Relaxed structures: GaTaCGe

In GaTaCGe at 1.5 GPa, every Ge atom was replaced by Si or Sn. Each began in the structure of GaTaCGe, and the atoms and the lattice relaxed at 1.5 GPa within its symmetry.

GaTaCGe (P3m1), at 1.5 GPa, relaxed in PBEsol (Quantum ESPRESSO) (doubtful):
{"group": "P3m1", "cell": {"a": 3.13, "c": 14.71}, "sites": [["C", "1a", 0, 0, 0.7839], ["C", "1b", "1/3", "2/3", 0.9727], ["Ga", "1a", 0, 0, 0.9186], ["Ga", "1b", "1/3", "2/3", 0.7367], ["Ge", "1b", "1/3", "2/3", 0.5645], ["Ge", "1c", "2/3", "1/3", 0.2504], ["Ta", "1b", "1/3", "2/3", 0.1022], ["Ta", "1c", "2/3", "1/3", 0.4231]]}

GaTaCSi (P3m1), at 1.5 GPa, relaxed in PBEsol (Quantum ESPRESSO):
{"group": "P3m1", "cell": {"a": 3.099, "c": 14.531}, "sites": [["C", "1a", 0, 0, 0.7832], ["C", "1b", "1/3", "2/3", 0.9761], ["Ga", "1a", 0, 0, 0.9186], ["Ga", "1b", "1/3", "2/3", 0.7308], ["Si", "1b", "1/3", "2/3", 0.5615], ["Si", "1c", "2/3", "1/3", 0.251], ["Ta", "1b", "1/3", "2/3", 0.1074], ["Ta", "1c", "2/3", "1/3", 0.4234]]}

GaTaCSn (P3m1), at 1.5 GPa, relaxed in PBEsol (Quantum ESPRESSO):
{"group": "P3m1", "cell": {"a": 3.193, "c": 15.527}, "sites": [["C", "1a", 0, 0, 0.789], ["C", "1b", "1/3", "2/3", 0.9658], ["Ga", "1a", 0, 0, 0.9184], ["Ga", "1b", "1/3", "2/3", 0.7525], ["Sn", "1b", "1/3", "2/3", 0.5718], ["Sn", "1c", "2/3", "1/3", 0.2444], ["Ta", "1b", "1/3", "2/3", 0.0882], ["Ta", "1c", "2/3", "1/3", 0.4218]]}
